MoIr5Si4 (P4/mmm)

This crystal was derived from MoRu5Si4 (P4/mmm) by replacing Ru by Ir.

How was it computed?
Our DFT code relaxed the cell in PBEsol, with our DFT code's soft PAW datasets, plane waves to 420 eV, Gaussian smearing of 0.1 eV. A copy was also relaxed with the hybrid HSE06 (our DFT code) and the machine-learned potential MACE-MPA-0.

Computing times, on virtual CPUs of a shared AMD EPYC server
Method | k-points | One run
PBEsol (our DFT code) | 10×10×2 | 30 s on 1 CPU
r2SCAN (our DFT code) | 10×10×2 | 31 s on 1 CPU
MS-B86bl (VASP) | 10×10×2 | not given
HSE06 (our DFT code) | 10×10×2 | 94 s on 4 CPUs
MACE-MPA-0 | n/a | under 1 s on 1 CPU
One run is the wall time to compute the 10-atom cell from scratch, at fixed geometry with those k-points, plus any analysis of its bands, orbitals and charges, which differs between methods.

A machine-learned potential finds that this structure, once disturbed, distorts and gains at least 110 meV per atom. PBEsol: This metal's shear constants change too much with the k-mesh or smearing to give. HSE06 tends to make a metal's bands too wide and its moments too large, so a GGA is often nearer to measurement. The density of states is a broadened average over interpolated bands, and can be 20% or more from the value at the Fermi level itself.

What does the calculation predict?
Property | Method and value
Formation energy (eV/atom) | PBEsol gives −0.422, HSE06 gives −0.479, MACE-MPA-0 gives −0.375
Volume per atom (Å³) | PBEsol gives 13.31, HSE06 gives 13.26, MACE-MPA-0 gives 13.52
Bulk modulus (GPa) | PBEsol gives 292
Density of states at E_F (states/eV per atom) | PBEsol gives 0.44, HSE06 gives 0.28

It has no band gap in PBEsol, and the states at the Fermi level are mainly Ir d and Mo d. It has none in HSE06 either.

What is known of its stability?
At 0 K, PBEsol finds it unstable, with imaginary vibration at the zone centre (down to 28i cm⁻¹).

Where are the atoms?
{"space_group": "P4/mmm (No. 123)", "abc_angstrom": [2.787, 2.787, 17.132], "angles": [90, 90, 90], "sites": [["Si", "2g", 0, 0, 0.2058], ["Si", "2g", 0, 0, 0.4016], ["Mo", "1a", 0, 0, 0], ["Ir", "1d", 0.5, 0.5, 0.5], ["Ir", "2h", 0.5, 0.5, 0.1159], ["Ir", "2h", 0.5, 0.5, 0.3047]]}